Computed properties of CrCo5 (Amm2)

This crystal was modelled from CrRh5 (Cmmm) by replacing Rh by Co, then relaxing it anew from a structure of space group Amm2.

How was it computed?
VASP relaxed the cell in PBEsol, with PBE PAW potentials (Cr_pv, Co), a 500 eV cutoff, Gaussian smearing of 0.1 eV. A copy was also relaxed with the machine-learned potential MACE-MPA-0.

Computing times, on virtual CPUs of a shared Intel Xeon server
Method | k-points | One run
PBEsol (VASP) | 14×9×14 | not given
mBEEF (VASP) | 14×9×14 | not given
MACE-MPA-0 | n/a | under 1 s on 1 CPU
PBEsol+DMFT (w2dynamics) | 14×10×14 | 21 min on 16 CPUs
One run is the wall time to compute the 6-atom cell from scratch, at fixed geometry with those k-points, plus any analysis of its bands, orbitals and charges, which differs between methods. DMFT's k-points and times are for primitive cells, which can have fewer atoms, and one run covers its bands and all the iterations of its loop.

Bulk CrCo5 (Amm2) was computed with parallel spins. At its relaxed geometry under PBEsol, one antiparallel start ends about 40 meV per magnetic atom higher, and no other order was tried.

What does the calculation predict?
Property | Method and value
Formation energy (eV/atom) | MACE-MPA-0 gives 0.050
Volume per atom (Å³) | MACE-MPA-0 gives 10.80
Bulk modulus (GPa) | MACE-MPA-0 gives 209

Dynamical mean-field theory (PBEsol+DMFT in w2dynamics; U = 7.3 eV and J = 0.88 eV on Co d; U = 4.5 eV and J = 0.7 eV on Cr d) describes the paramagnet at 600 K. Such results depend on U and J. The paramagnet is a Fermi liquid. It has a mass enhancement of 1.7 and no large unscreened d moment.

What is known of its stability?
At 0 K, MACE-MPA-0 finds no imaginary vibration in a supercell of 48 atoms. In PBEsol it is unstable against its elements.

Where are the atoms?
data_CrCo5
_symmetry_space_group_name_H-M 'Amm2'
_symmetry_Int_Tables_number 38
_cell_length_a 3.921
_cell_length_b 2.456
_cell_length_c 12.755
_cell_angle_alpha 90
_cell_angle_beta 90
_cell_angle_gamma 90
loop_
_atom_site_label
_atom_site_fract_x
_atom_site_fract_y
_atom_site_fract_z
Cr1 0 0 0.0001
Co1 0 0 0.6688
Co2 0 0 0.3343
Co3 0.5 0 0.8901
Co4 0.5 0 0.5577
Co5 0.5 0 0.2234